Computed properties of PbSn3S4 (R-3m)

PbSn3S4 was built from CdSn3S4 (R-3m; itself made from Pb3CdSe4 by substitution) by replacing Cd by Zn, then replacing Zn by Pb.

Method
PBE: plane-wave DFT (VASP), gave the structure
MACE-MPA-0: machine-learned potential, relaxed for itself

Computing times, on virtual CPUs of a shared server
Method | k-points | Work | Runs | Total CPU time
PBE (VASP) | 11×11×11 | 4 cells of 8 atoms, relaxed | 27 | 3.5 h
TPSS (VASP) | 11×11×11 | 4 cells of 8 atoms, fixed geometry | 7 | 3.9 h
MACE-MPA-0 | n/a | 4 cells of 8 atoms, relaxed, some with phonons and elastic constants | 41 | under 20 s
This crystal was computed as one of a series. A total includes any relaxation, mostly from another method's geometry, and further runs for band edges, spin states, other properties or references, whose cells and meshes can differ.

The formation energy's elemental references include the S8 molecule.

Properties
Formation energy (eV/atom): PBE gives −0.435, MACE-MPA-0 gives −0.436
Volume per atom (Å³): PBE gives 25.54, MACE-MPA-0 gives 25.64
Bulk modulus (GPa): MACE-MPA-0 gives 55
Shear modulus (GPa): MACE-MPA-0 gives 22
Debye temperature from elasticity (K): MACE-MPA-0 gives 224
Highest TO phonon at Γ (cm⁻¹): MACE-MPA-0 gives 228

Stability
The polar vibrations of monochalcogenides of Ge, Sn or Pb are sensitive to the pseudopotential, the basis and, with a narrow gap or none, the k-mesh. Under one functional, two programs can differ on them by tens of cm⁻¹, and even on whether the cell is stable, so a difference between methods needn't come from the functional. At 0 K, local-orbital PBE in the program CP2K finds it unstable, with imaginary vibration at the zone centre (down to 47i cm⁻¹).

Structure
The crystal is trigonal, R-3m (No. 166, hexagonal axes), with a = 4.164 Å, c = 40.809 Å. Its sites are S 6c (0, 0, 0.1256), 6c (0, 0, 0.3770); Pb 3a (0, 0, 0); Sn 6c (0, 0, 0.2488), 3b (0, 0, 1/2). Sn has 6 S at 2.92 to 2.93 Å; Pb has 6 S at 2.99 Å.